Relaxed structures: MgSc2Al9

In MgSc2Al9, one Sc atom in 8 was replaced by Hf or W. All runs used one cell of 48 atoms, in which the atoms and the lattice relaxed.

MgSc2Al9 (P4/mmm), relaxed in r2SCAN:
{"group": "P4/mmm", "cell": {"a": 4.088, "c": 12.302}, "sites": [["Al", "1c", 0.5, 0.5, 0], ["Al", "2e", 0, 0.5, 0.5], ["Al", "2h", 0.5, 0.5, 0.3332], ["Al", "4i", 0, 0.5, 0.166], ["Mg", "1a", 0, 0, 0], ["Sc", "2g", 0, 0, 0.335]]}

MgSc2Al9 (P4/mmm), relaxed in PBEsol:
{"group": "P4/mmm", "cell": {"a": 4.079, "c": 12.297}, "sites": [["Al", "1c", 0.5, 0.5, 0], ["Al", "2e", 0, 0.5, 0.5], ["Al", "2h", 0.5, 0.5, 0.3338], ["Al", "4i", 0, 0.5, 0.1672], ["Mg", "1a", 0, 0, 0], ["Sc", "2g", 0, 0, 0.3356]]}

MgSc2Al9 (P4/mmm), relaxed in r2SCAN+SOC:
{"group": "P4/mmm", "cell": {"a": 4.088, "c": 12.302}, "sites": [["Al", "1c", 0.5, 0.5, 0], ["Al", "2e", 0, 0.5, 0.5], ["Al", "2h", 0.5, 0.5, 0.3332], ["Al", "4i", 0, 0.5, 0.166], ["Mg", "1a", 0, 0, 0], ["Sc", "2g", 0, 0, 0.335]]}

MgSc2Al9 (P4/mmm), relaxed in HSE06:
{"group": "P4/mmm", "cell": {"a": 4.099, "c": 12.347}, "sites": [["Al", "1c", 0.5, 0.5, 0], ["Al", "2e", 0, 0.5, 0.5], ["Al", "2h", 0.5, 0.5, 0.3336], ["Al", "4i", 0, 0.5, 0.1666], ["Mg", "1a", 0, 0, 0], ["Sc", "2g", 0, 0, 0.3355]]}

MgSc2Al9 (P4/mmm), relaxed in HISS:
{"group": "P4/mmm", "cell": {"a": 4.09, "c": 12.312}, "sites": [["Al", "1c", 0.5, 0.5, 0], ["Al", "2e", 0, 0.5, 0.5], ["Al", "2h", 0.5, 0.5, 0.3334], ["Al", "4i", 0, 0.5, 0.1666], ["Mg", "1a", 0, 0, 0], ["Sc", "2g", 0, 0, 0.3355]]}

Hf substituting for Sc in MgSc2Al9 (P4/mmm), 1 in 8, relaxed in r2SCAN:
{"group": "I4mm", "cell": {"a": 8.171, "c": 24.589}, "sites": [["Al", "8c", 0.2497, 0.2497, 0.1666], ["Al", "8c", 0.2498, 0.2498, 0.0001], ["Al", "8c", 0.2499, 0.2499, 0.8333], ["Al", "8d", 0, 0.249, 0.0831], ["Al", "8d", 0, 0.2497, 0.75], ["Al", "8d", 0, 0.2502, 0.5829], ["Al", "8d", 0, 0.2502, 0.25], ["Al", "8d", 0, 0.2503, 0.4171], ["Al", "8d", 0, 0.2506, 0.917], ["Hf", "2a", 0, 0, 0.168], ["Mg", "2a", 0, 0, 0.5003], ["Mg", "2a", 0, 0, 0.9994], ["Mg", "4b", 0, 0.5, 0.0001], ["Sc", "2a", 0, 0, 0.3326], ["Sc", "2a", 0, 0, 0.6674], ["Sc", "2a", 0, 0, 0.8325], ["Sc", "4b", 0, 0.5, 0.1674], ["Sc", "4b", 0, 0.5, 0.3322]]}

Hf substituting for Sc in MgSc2Al9 (P4/mmm), 1 in 8, relaxed in PBEsol:
{"group": "I4mm", "cell": {"a": 8.155, "c": 24.577}, "sites": [["Al", "8c", 0.2498, 0.2498, 0.0001], ["Al", "8c", 0.2499, 0.2499, 0.8331], ["Al", "8c", 0.2499, 0.2499, 0.1668], ["Al", "8d", 0, 0.2491, 0.0837], ["Al", "8d", 0, 0.2498, 0.75], ["Al", "8d", 0, 0.2501, 0.4164], ["Al", "8d", 0, 0.2503, 0.5835], ["Al", "8d", 0, 0.2504, 0.25], ["Al", "8d", 0, 0.2506, 0.9164], ["Hf", "2a", 0, 0, 0.1683], ["Mg", "2a", 0, 0, 0.5003], ["Mg", "2a", 0, 0, 0.9994], ["Mg", "4b", 0, 0.5, 0], ["Sc", "2a", 0, 0, 0.3322], ["Sc", "2a", 0, 0, 0.6677], ["Sc", "2a", 0, 0, 0.8322], ["Sc", "4b", 0, 0.5, 0.1677], ["Sc", "4b", 0, 0.5, 0.3319]]}

Hf substituting for Sc in MgSc2Al9 (P4/mmm), 1 in 8, relaxed in r2SCAN+SOC:
{"group": "I4mm", "cell": {"a": 8.172, "c": 24.577}, "sites": [["Al", "8c", 0.2497, 0.2497, 0.1666], ["Al", "8c", 0.2498, 0.2498, 0.0002], ["Al", "8c", 0.2499, 0.2499, 0.8334], ["Al", "8d", 0, 0.2489, 0.0832], ["Al", "8d", 0, 0.2498, 0.75], ["Al", "8d", 0, 0.2502, 0.25], ["Al", "8d", 0, 0.2502, 0.5829], ["Al", "8d", 0, 0.2502, 0.417], ["Al", "8d", 0, 0.2506, 0.917], ["Hf", "2a", 0, 0, 0.168], ["Mg", "2a", 0, 0, 0.5003], ["Mg", "2a", 0, 0, 0.9994], ["Mg", "4b", 0, 0.5, 0.0001], ["Sc", "2a", 0, 0, 0.3325], ["Sc", "2a", 0, 0, 0.6674], ["Sc", "2a", 0, 0, 0.8325], ["Sc", "4b", 0, 0.5, 0.1674], ["Sc", "4b", 0, 0.5, 0.3322]]}

Hf substituting for Sc in MgSc2Al9 (P4/mmm), 1 in 8, relaxed in HSE06:
{"group": "I4mm", "cell": {"a": 8.196, "c": 24.659}, "sites": [["Al", "8c", 0.2498, 0.2498, 0.0001], ["Al", "8c", 0.2498, 0.2498, 0.1667], ["Al", "8c", 0.2498, 0.2498, 0.8332], ["Al", "8d", 0, 0.2491, 0.0833], ["Al", "8d", 0, 0.2498, 0.75], ["Al", "8d", 0, 0.2503, 0.5832], ["Al", "8d", 0, 0.2503, 0.4168], ["Al", "8d", 0, 0.2504, 0.25], ["Al", "8d", 0, 0.2507, 0.9167], ["Hf", "2a", 0, 0, 0.1682], ["Mg", "2a", 0, 0, 0.5004], ["Mg", "2a", 0, 0, 0.9993], ["Mg", "4b", 0, 0.5, 0.5], ["Sc", "2a", 0, 0, 0.3323], ["Sc", "2a", 0, 0, 0.6676], ["Sc", "2a", 0, 0, 0.8323], ["Sc", "4b", 0, 0.5, 0.1677], ["Sc", "4b", 0, 0.5, 0.332]]}

Hf substituting for Sc in MgSc2Al9 (P4/mmm), 1 in 8, relaxed in HISS:
{"group": "I4mm", "cell": {"a": 8.176, "c": 24.596}, "sites": [["Al", "8c", 0.2498, 0.2498, 0.0001], ["Al", "8c", 0.2498, 0.2498, 0.1667], ["Al", "8c", 0.2498, 0.2498, 0.8333], ["Al", "8d", 0, 0.2491, 0.0833], ["Al", "8d", 0, 0.2497, 0.75], ["Al", "8d", 0, 0.2503, 0.5832], ["Al", "8d", 0, 0.2503, 0.25], ["Al", "8d", 0, 0.2503, 0.4168], ["Al", "8d", 0, 0.2507, 0.9167], ["Hf", "2a", 0, 0, 0.1683], ["Mg", "2a", 0, 0, 0.5004], ["Mg", "2a", 0, 0, 0.9993], ["Mg", "4b", 0, 0.5, 0.5], ["Sc", "2a", 0, 0, 0.3323], ["Sc", "2a", 0, 0, 0.6676], ["Sc", "2a", 0, 0, 0.8323], ["Sc", "4b", 0, 0.5, 0.1677], ["Sc", "4b", 0, 0.5, 0.3319]]}

W substituting for Sc in MgSc2Al9 (P4/mmm), 1 in 8, relaxed in r2SCAN:
{"group": "I4mm", "cell": {"a": 8.131, "c": 24.565}, "sites": [["Al", "8c", 0.2453, 0.2453, 0.1666], ["Al", "8c", 0.2487, 0.2487, 0.0008], ["Al", "8c", 0.2493, 0.2493, 0.3327], ["Al", "8d", 0, 0.2409, 0.0852], ["Al", "8d", 0, 0.2472, 0.2487], ["Al", "8d", 0, 0.2477, 0.4165], ["Al", "8d", 0, 0.2509, 0.7493], ["Al", "8d", 0, 0.2513, 0.9171], ["Al", "8d", 0, 0.2522, 0.5832], ["Mg", "2a", 0, 0, 0.5012], ["Mg", "2a", 0, 0, 0.9984], ["Mg", "4b", 0, 0.5, 0.0002], ["Sc", "2a", 0, 0, 0.3315], ["Sc", "2a", 0, 0, 0.6667], ["Sc", "2a", 0, 0, 0.8314], ["Sc", "4b", 0, 0.5, 0.1672], ["Sc", "4b", 0, 0.5, 0.3322], ["W", "2a", 0, 0, 0.1709]]}

W substituting for Sc in MgSc2Al9 (P4/mmm), 1 in 8, relaxed in PBEsol:
{"group": "I4mm", "cell": {"a": 8.116, "c": 24.563}, "sites": [["Al", "8c", 0.2455, 0.2455, 0.1669], ["Al", "8c", 0.2488, 0.2488, 0.0007], ["Al", "8c", 0.2494, 0.2494, 0.3325], ["Al", "8d", 0, 0.2412, 0.0858], ["Al", "8d", 0, 0.2474, 0.2489], ["Al", "8d", 0, 0.2475, 0.4158], ["Al", "8d", 0, 0.2508, 0.7493], ["Al", "8d", 0, 0.2514, 0.9165], ["Al", "8d", 0, 0.2526, 0.5837], ["Mg", "2a", 0, 0, 0.5012], ["Mg", "2a", 0, 0, 0.9985], ["Mg", "4b", 0, 0.5, 0.0001], ["Sc", "2a", 0, 0, 0.3311], ["Sc", "2a", 0, 0, 0.667], ["Sc", "2a", 0, 0, 0.8311], ["Sc", "4b", 0, 0.5, 0.1676], ["Sc", "4b", 0, 0.5, 0.3319], ["W", "2a", 0, 0, 0.1713]]}

W substituting for Sc in MgSc2Al9 (P4/mmm), 1 in 8, relaxed in r2SCAN+SOC:
{"group": "I4mm", "cell": {"a": 8.132, "c": 24.557}, "sites": [["Al", "8c", 0.2453, 0.2453, 0.1666], ["Al", "8c", 0.2487, 0.2487, 0.0008], ["Al", "8c", 0.2493, 0.2493, 0.3327], ["Al", "8d", 0, 0.241, 0.0853], ["Al", "8d", 0, 0.2472, 0.2487], ["Al", "8d", 0, 0.2477, 0.4165], ["Al", "8d", 0, 0.2508, 0.7493], ["Al", "8d", 0, 0.2512, 0.9171], ["Al", "8d", 0, 0.2522, 0.5832], ["Mg", "2a", 0, 0, 0.5012], ["Mg", "2a", 0, 0, 0.9984], ["Mg", "4b", 0, 0.5, 0.0002], ["Sc", "2a", 0, 0, 0.3314], ["Sc", "2a", 0, 0, 0.6667], ["Sc", "2a", 0, 0, 0.8314], ["Sc", "4b", 0, 0.5, 0.1672], ["Sc", "4b", 0, 0.5, 0.3322], ["W", "2a", 0, 0, 0.171]]}

W substituting for Sc in MgSc2Al9 (P4/mmm), 1 in 8, relaxed in HSE06:
{"group": "I4mm", "cell": {"a": 8.148, "c": 24.688}, "sites": [["Al", "8c", 0.2448, 0.2448, 0.1668], ["Al", "8c", 0.2488, 0.2488, 0.0008], ["Al", "8c", 0.2492, 0.2492, 0.3326], ["Al", "8d", 0, 0.2392, 0.086], ["Al", "8d", 0, 0.2454, 0.4159], ["Al", "8d", 0, 0.2475, 0.2486], ["Al", "8d", 0, 0.251, 0.7493], ["Al", "8d", 0, 0.2514, 0.917], ["Al", "8d", 0, 0.2533, 0.5833], ["Mg", "2a", 0, 0, 0.5015], ["Mg", "2a", 0, 0, 0.9987], ["Mg", "4b", 0, 0.5, 0.4998], ["Sc", "2a", 0, 0, 0.33], ["Sc", "2a", 0, 0, 0.6668], ["Sc", "2a", 0, 0, 0.8311], ["Sc", "4b", 0, 0.5, 0.1675], ["Sc", "4b", 0, 0.5, 0.332], ["W", "2a", 0, 0, 0.1722]]}

W substituting for Sc in MgSc2Al9 (P4/mmm), 1 in 8, relaxed in HISS:
{"group": "I4mm", "cell": {"a": 8.126, "c": 24.616}, "sites": [["Al", "8c", 0.2448, 0.2448, 0.1668], ["Al", "8c", 0.2488, 0.2488, 0.0008], ["Al", "8c", 0.2491, 0.2491, 0.3326], ["Al", "8d", 0, 0.239, 0.086], ["Al", "8d", 0, 0.2452, 0.4159], ["Al", "8d", 0, 0.2475, 0.2486], ["Al", "8d", 0, 0.2509, 0.7493], ["Al", "8d", 0, 0.2515, 0.917], ["Al", "8d", 0, 0.2534, 0.5833], ["Mg", "2a", 0, 0, 0.5016], ["Mg", "2a", 0, 0, 0.9985], ["Mg", "4b", 0, 0.5, 0.4998], ["Sc", "2a", 0, 0, 0.33], ["Sc", "2a", 0, 0, 0.6668], ["Sc", "2a", 0, 0, 0.8311], ["Sc", "4b", 0, 0.5, 0.1675], ["Sc", "4b", 0, 0.5, 0.332], ["W", "2a", 0, 0, 0.1724]]}
